Relaxed structures: NbS2H

Sheets with different numbers of (0001) layers were taken from layered NbS2H, stacked as in the bulk. Indices refer to the conventional cell of the ordered crystal (R3m). Each sheet stands free in vacuum, and its atoms and in-plane lattice relaxed.

NbS2H (R3m), relaxed in HSE06+D3 (VASP):
{"group": "R3m", "cell": {"a": 3.297, "c": 18.924}, "sites": [["H", "3a", 0, 0, 0.3332], ["Nb", "3a", 0, 0, 0.0001], ["S", "3a", 0, 0, 0.5811], ["S", "3a", 0, 0, 0.7522]]}

NbS2H (R3m), relaxed in rev-vdW-DF2 (VASP):
{"group": "R3m", "cell": {"a": 3.325, "c": 18.725}, "sites": [["H", "3a", 0, 0, 0.3331], ["Nb", "3a", 0, 0, 0.0001], ["S", "3a", 0, 0, 0.579], ["S", "3a", 0, 0, 0.7544]]}

A sheet of NbS2H (R3m), 1 layer, relaxed in HSE06+D3 (VASP):
4
Lattice="3.2986 0 0 -1.6493 2.8567 0 0 0 16.2852" pbc="T T F"
S 0 1.904 6.52
Nb 0 0 8.142
H 1.649 0.952 8.142
S 0 1.904 9.765

A sheet of NbS2H (R3m), 1 layer, relaxed in rev-vdW-DF2 (VASP):
4
Lattice="3.3214 0 0 -1.6607 2.8764 0 0 0 16.2852" pbc="T T F"
S 0 1.918 6.5
Nb 0 0 8.142
H 1.661 0.959 8.142
S 0 1.918 9.785

A sheet of NbS2H (R3m), 1 layer, relaxed in r2SCAN+D3(BJ) (VASP):
4
Lattice="3.3232 0 0 -1.6616 2.8779 0 0 0 16.2852" pbc="T T F"
S 0 1.919 6.51
Nb 0 0 8.142
H 1.662 0.959 8.142
S 0 1.919 9.775

A sheet of NbS2H (R3m), 1 layer, relaxed in LDA (SIESTA):
4
Lattice="3.2847 0 0 -1.6424 2.8447 0 0 0 16.2852" pbc="T T F"
S 0 1.896 6.513
Nb 0 0 8.142
H 1.642 0.948 8.142
S 0 1.896 9.772

A sheet of NbS2H (R3m), 2 layers, relaxed in HSE06+D3 (VASP):
8
Lattice="3.2978 0 0 -1.6489 2.8559 0 0 0 22.5276" pbc="T T F"
S 0 1.904 6.464
Nb 0 0 8.086
H 1.649 0.952 8.084
S 0 1.904 9.705
S 1.649 0.952 12.822
H 0 0 14.441
Nb 0 1.904 14.442
S 1.649 0.952 16.064

A sheet of NbS2H (R3m), 2 layers, relaxed in rev-vdW-DF2 (VASP):
8
Lattice="3.323 0 0 -1.6615 2.8778 0 0 0 22.5276" pbc="T T F"
S 0 1.919 6.49
Nb 0 0 8.133
H 1.661 0.959 8.13
S 0 1.919 9.775
S 1.661 0.959 12.752
H 0 0 14.394
Nb 0 1.919 14.397
S 1.661 0.959 16.038

A sheet of NbS2H (R3m), 2 layers, relaxed in r2SCAN+D3(BJ) (VASP):
8
Lattice="3.3221 0 0 -1.6611 2.8771 0 0 0 22.5276" pbc="T T F"
S 0 1.918 6.486
Nb 0 0 8.119
H 1.661 0.959 8.117
S 0 1.918 9.749
S 1.661 0.959 12.778
H 0 0 14.407
Nb 0 1.918 14.41
S 1.661 0.959 16.042

A sheet of NbS2H (R3m), 2 layers, relaxed in LDA (SIESTA):
8
Lattice="3.2868 0 0 -1.6434 2.8464 0 0 0 22.5276" pbc="T T F"
S 0 1.898 6.605
Nb 0 0 8.235
H 1.643 0.949 8.227
S 0 1.898 9.865
S 1.643 0.949 12.664
H 0 0 14.292
Nb 0 1.898 14.297
S 1.643 0.949 15.925

A sheet of NbS2H (R3m), 3 layers, relaxed in HSE06+D3 (VASP):
12
Lattice="3.2972 0 0 -1.6486 2.8554 0 0 0 28.77" pbc="T T F"
S 0 1.904 6.434
Nb 0 0 8.057
H 1.649 0.952 8.055
S 0 1.904 9.676
S 1.649 0.952 12.766
H 0 0 14.382
Nb 0 1.904 14.386
S 1.649 0.952 16.004
S 0 0 19.094
Nb 1.649 0.952 20.714
H 0 1.904 20.713
S 0 0 22.336

A sheet of NbS2H (R3m), 3 layers, relaxed in rev-vdW-DF2 (VASP):
12
Lattice="3.3236 0 0 -1.6618 2.8783 0 0 0 28.77" pbc="T T F"
S 0 1.919 6.482
Nb 0 0 8.124
H 1.662 0.959 8.121
S 0 1.919 9.766
S 1.662 0.959 12.742
H 0 0 14.381
Nb 0 1.919 14.387
S 1.662 0.959 16.028
S 0 0 19.004
Nb 1.662 0.959 20.648
H 0 1.919 20.645
S 0 0 22.289

A sheet of NbS2H (R3m), 3 layers, relaxed in r2SCAN+D3(BJ) (VASP):
12
Lattice="3.3218 0 0 -1.6609 2.8767 0 0 0 28.77" pbc="T T F"
S 0 1.918 6.484
Nb 0 0 8.117
H 1.661 0.959 8.114
S 0 1.918 9.747
S 1.661 0.959 12.757
H 0 0 14.384
Nb 0 1.918 14.389
S 1.661 0.959 16.018
S 0 0 19.021
Nb 1.661 0.959 20.653
H 0 1.918 20.65
S 0 0 22.285

A sheet of NbS2H (R3m), 3 layers, relaxed in LDA (SIESTA):
12
Lattice="3.2875 0 0 -1.6437 2.847 0 0 0 28.77" pbc="T T F"
S 0 1.898 6.695
Nb 0 0 8.324
H 1.644 0.949 8.316
S 0 1.898 9.954
S 1.644 0.949 12.755
H 0 0 14.375
Nb 0 1.898 14.388
S 1.644 0.949 16.017
S 0 0 18.818
H 0 1.898 20.446
Nb 1.644 0.949 20.451
S 0 0 22.078

A sheet of NbS2H (R3m), 4 layers, relaxed in HSE06+D3 (VASP):
16
Lattice="3.2971 0 0 -1.6486 2.8554 0 0 0 35.0124" pbc="T T F"
S 0 1.904 6.354
Nb 0 0 7.977
H 1.649 0.952 7.974
S 0 1.904 9.596
S 1.649 0.952 12.716
H 0 0 14.332
Nb 0 1.904 14.336
S 1.649 0.952 15.954
S 0 0 19.061
Nb 1.649 0.952 20.681
H 0 1.904 20.678
S 0 0 22.3
S 0 1.904 25.414
Nb 0 0 27.034
H 1.649 0.952 27.034
S 0 1.904 28.656

A sheet of NbS2H (R3m), 4 layers, relaxed in rev-vdW-DF2 (VASP):
16
Lattice="3.3235 0 0 -1.6618 2.8782 0 0 0 35.0124" pbc="T T F"
S 0 1.919 6.466
Nb 0 0 8.109
H 1.662 0.959 8.105
S 0 1.919 9.751
S 1.662 0.959 12.73
H 0 0 14.369
Nb 0 1.919 14.376
S 1.662 0.959 16.017
S 0 0 18.996
Nb 1.662 0.959 20.641
H 0 1.919 20.635
S 0 0 22.282
S 0 1.919 25.262
Nb 0 0 26.906
H 1.662 0.959 26.903
S 0 1.919 28.548

A sheet of NbS2H (R3m), 4 layers, relaxed in r2SCAN+D3(BJ) (VASP):
16
Lattice="3.3216 0 0 -1.6608 2.8766 0 0 0 35.0124" pbc="T T F"
S 0 1.918 6.477
Nb 0 0 8.11
H 1.661 0.959 8.108
S 0 1.918 9.74
S 1.661 0.959 12.749
H 0 0 14.375
Nb 0 1.918 14.381
S 1.661 0.959 16.009
S 0 0 19.005
Nb 1.661 0.959 20.637
H 0 1.918 20.631
S 0 0 22.265
S 0 1.918 25.271
Nb 0 0 26.903
H 1.661 0.959 26.9
S 0 1.918 28.535

A sheet of NbS2H (R3m), 4 layers, relaxed in LDA (SIESTA):
16
Lattice="3.288 0 0 -1.644 2.8475 0 0 0 35.0124" pbc="T T F"
S 0 1.898 6.775
Nb 0 0 8.405
H 1.644 0.949 8.397
S 0 1.898 10.034
S 1.644 0.949 12.846
H 0 0 14.465
Nb 0 1.898 14.48
S 1.644 0.949 16.107
S 0 0 18.91
Nb 1.644 0.949 20.543
H 0 1.898 20.53
S 0 0 22.171
S 0 1.898 24.978
Nb 0 0 26.611
H 1.644 0.949 26.605
S 0 1.898 28.238
